Crystal record: Mg6CdHgZn4O12 (P1)

Mg6CdHgZn4O12 was built from Mg3CdZn2O6 (Cm; itself made from ZnO by substitution) by replacing 50% of the Cd by Hg in an ordered pattern.

We optimised the atoms and lattice with plane-wave PBEsol in VASP. We then ran the hybrid HSE06@PBE (GPAW) on the result.

Computing times, on virtual CPUs of a shared server
Method | k-points | One run
PBEsol (VASP) | 4×4×3 | not given
rSCAN (VASP) | 4×4×3 | not given
HSE06@PBE (GPAW) | 2×2×2 | 6.6 min on 8 CPUs
One run is the wall time to compute the 24-atom cell from scratch, at fixed geometry with those k-points, plus any analysis of its bands, orbitals and charges, which differs between methods.

Spin-orbit coupling is left out of the properties listed below, though the crystal holds Hg.

Triclinic, P1 (No. 1), with a = 6.224 Å, b = 6.224 Å, c = 8.833 Å, α = 95.4°, β = 96.0°, γ = 115.9°
O (0.008, 0.883, 0.781), (0.508, 0.383, 0.781), (0.536, 0.910, 0.890), (0.035, 0.409, 0.889), (0.141, 0.079, 0.441), (0.654, 0.567, 0.442), (0.211, 0.578, 0.585), (0.714, 0.081, 0.584), (0.839, 0.717, 0.110), (0.338, 0.216, 0.110), (0.365, 0.732, 0.194), (0.863, 0.237, 0.200)
Mg (0.200, 0.697, 0.792), (0.699, 0.196, 0.791), (0.889, 0.888, 0.562), (0.393, 0.392, 0.562), (0.054, 0.053, 0.213), (0.558, 0.550, 0.216)
Zn (0.223, 0.222, 0.890), (0.724, 0.721, 0.890), (0.023, 0.525, 0.101), (0.525, 0.028, 0.101)
Hg (0.355, 0.861, 0.435)
Cd (0.864, 0.356, 0.440)

Band gap (eV): PBEsol gives 1.10, HSE06@PBE gives 2.63
Formation energy (eV/atom): PBEsol gives −1.945
Volume per atom (Å³): PBEsol gives 12.60

In PBEsol the gap is direct in this ordered cell; the valence edge is mainly O p.

At 0 K, the machine-learned potential SevenNet-l3i5+D3(BJ) finds no imaginary vibration at the zone centre.